Relaxed structures: Fe5Co4Ni

Biaxial strain was applied to Fe5Co4Ni in the (001) plane. Positive strain is tensile. The atoms and the rest of the lattice relaxed, so that the only stress is the imposed one.

Fe5Co4Ni (P4/mmm), -1% biaxial strain in the (001) plane, spin-polarized, relaxed in PBEsol (VASP):
{"group": "P4/mmm", "cell": {"a": 2.791, "c": 14.028}, "sites": [["Co", "2h", 0.5, 0.5, 0.1997], ["Co", "2h", 0.5, 0.5, 0.4], ["Fe", "1b", 0, 0, 0.5], ["Fe", "2g", 0, 0, 0.1011], ["Fe", "2g", 0, 0, 0.2999], ["Ni", "1c", 0.5, 0.5, 0]]}

Fe5Co4Ni (P4/mmm), -0.5% biaxial strain in the (001) plane, spin-polarized, relaxed in PBEsol (VASP):
{"group": "P4/mmm", "cell": {"a": 2.805, "c": 13.912}, "sites": [["Co", "2h", 0.5, 0.5, 0.199], ["Co", "2h", 0.5, 0.5, 0.3998], ["Fe", "1b", 0, 0, 0.5], ["Fe", "2g", 0, 0, 0.1007], ["Fe", "2g", 0, 0, 0.2995], ["Ni", "1c", 0.5, 0.5, 0]]}

Fe5Co4Ni (P4/mmm), +0.5% biaxial strain in the (001) plane, spin-polarized, relaxed in PBEsol (VASP):
{"group": "P4/mmm", "cell": {"a": 2.833, "c": 13.711}, "sites": [["Co", "2h", 0.5, 0.5, 0.198], ["Co", "2h", 0.5, 0.5, 0.3995], ["Fe", "1b", 0, 0, 0.5], ["Fe", "2g", 0, 0, 0.0999], ["Fe", "2g", 0, 0, 0.2989], ["Ni", "1c", 0.5, 0.5, 0]]}

Fe5Co4Ni (P4/mmm), +1% biaxial strain in the (001) plane, spin-polarized, relaxed in PBEsol (VASP):
{"group": "P4/mmm", "cell": {"a": 2.847, "c": 13.625}, "sites": [["Co", "2h", 0.5, 0.5, 0.1976], ["Co", "2h", 0.5, 0.5, 0.3994], ["Fe", "1b", 0, 0, 0.5], ["Fe", "2g", 0, 0, 0.0996], ["Fe", "2g", 0, 0, 0.2986], ["Ni", "1c", 0.5, 0.5, 0]]}

Fe5Co4Ni (P4/mmm), +1% biaxial strain in the (001) plane, other dimensions held, spin-polarized, relaxed in PBEsol (VASP):
{"group": "P4/mmm", "cell": {"a": 2.847, "c": 13.802}, "sites": [["Co", "2h", 0.5, 0.5, 0.1981], ["Co", "2h", 0.5, 0.5, 0.3995], ["Fe", "1b", 0, 0, 0.5], ["Fe", "2g", 0, 0, 0.1001], ["Fe", "2g", 0, 0, 0.299], ["Ni", "1c", 0.5, 0.5, 0]]}
